LuScGaAlO6 (Cm)

This crystal was modelled from In2GaAlO6 (Cm; itself made from Ga2O3 by substitution) by replacing 50% of the In by Lu in an ordered pattern, then replacing In by Sc.

Structure relaxed by PBE in the program VASP. Also run on that structure: mBJ (VASP). Relaxed separately: the machine-learned potential MACE-MPA-0.

Computing times, on virtual CPUs of a shared server
Method | k-points | One run
PBE (VASP) | 8×4×8 | 77 s on 8 CPUs
mBJ (VASP) | 8×4×8 | 4.9 min on 4 CPUs
MACE-MPA-0 | n/a | under 1 s on 1 CPU
One run is the wall time to compute the 10-atom cell from scratch, at fixed geometry with those k-points, plus any analysis of its bands, orbitals and charges, which differs between methods.

PBE (VASP): With the Lu_3 pseudopotential, Lu's bonds to O and F come out up to about 1% shorter than in all-electron runs with the same functional, and volumes up to 4% smaller.

Property | PBE | mBJ | MACE-MPA-0
Band gap (eV) | 3.45 | 5.34 | n/a
Formation energy (eV/atom) | −2.915 | n/a | −3.078
Volume per atom (Å³) | 11.42 | n/a | 11.41
Bulk modulus (GPa) | n/a | n/a | 121

In PBE the gap is nearly direct; the valence edge is mainly O p.

At 0 K, MACE-MPA-0 finds no imaginary vibration in a supercell of 20 atoms.

The crystal is monoclinic (Cm). Its primitive cell in JSON:
{"lattice_angstrom": [[3.2322, 0.0, 0.0], [0.0, 5.9571, 0.0741], [-1.6161, -0.6213, 5.9259]], "species": ["O", "O", "O", "O", "O", "O", "Al", "Ga", "Lu", "Sc"], "fractional": [[0.4892, 0.3344, 0.9783], [0.5219, 0.8297, 0.0439], [0.1664, 0.556, 0.3328], [0.8065, 0.3599, 0.613], [0.8314, 0.8494, 0.6628], [0.1325, 0.1457, 0.2649], [0.6496, 0.3398, 0.2993], [0.1126, 0.8334, 0.2252], [0.359, 0.6101, 0.718], [0.9308, 0.1416, 0.8617]]}

Lu has 7 O at 2.20 to 2.36 Å; Sc has 4 O at 2.01 to 2.07 Å; Al has 6 O at 1.86 to 2.06 Å.